Crystal record: Zr2Ti2GaAl3 (P2/m)

Zr2Ti2GaAl3 was built from Ti4GaAl3 (Pmmm; itself made from TiAl by substitution) by replacing 50% of the Ti by Zr in an ordered pattern.

How was it computed?
We optimised the atoms and lattice with plane-wave PBE, keeping the symmetry. For comparison we relaxed it with the machine-learned potential MACE-MPA-0 and r2SCAN.

Computing times, on virtual CPUs of a shared Intel Xeon (Granite Rapids) server
Method | k-points | One run
PBE | 13×6×5 | 88 s on 1 CPU
r2SCAN | 13×6×5 | 2.4 min on 1 CPU
MACE-MPA-0 | n/a | under 1 s on 1 CPU
One run is the wall time to compute the 8-atom cell from scratch, at fixed geometry with those k-points, plus any analysis of its bands, orbitals and charges, which differs between methods.

The density of states is a broadened average over interpolated bands, and can be 20% or more from the value at the Fermi level itself.

What does the calculation predict?
Property | PBE | MACE-MPA-0 | r2SCAN
Formation energy (eV/atom) | −0.410 | −0.406 | −0.453
Volume per atom (Å³) | 17.76 | 17.63 | 17.58
Bulk modulus (GPa) | n/a | 112 | n/a
Density of states within 0.4 eV of E_F (states/eV per atom) | 0.80 | n/a | 0.71

It has no band gap in PBE, and the states at the Fermi level are mainly Ti d and Zr d.

What is known of its stability?
At 0 K, MACE-MPA-0 finds no imaginary vibration in a supercell of 64 atoms. Its PBE energy of mixing from Ti4GaAl3 and Zr4GaAl3 in the Pmmm structure is +35 meV/atom.

Where are the atoms?
The crystal is monoclinic (P2/m). Its primitive cell in POSCAR format:
Zr2Ti2GaAl3
1.0
0 2.9522 0
-0.0024 0 -5.8346
-8.2471 0 -0.0035
Al Zr Ti Ga
3 2 2 1
Direct
0 0 0
0 0 0.5
0 0.5 0
0.5 0.749 0.252
0.5 0.251 0.748
0.5 0.75 0.7476
0.5 0.25 0.2524
0 0.5 0.5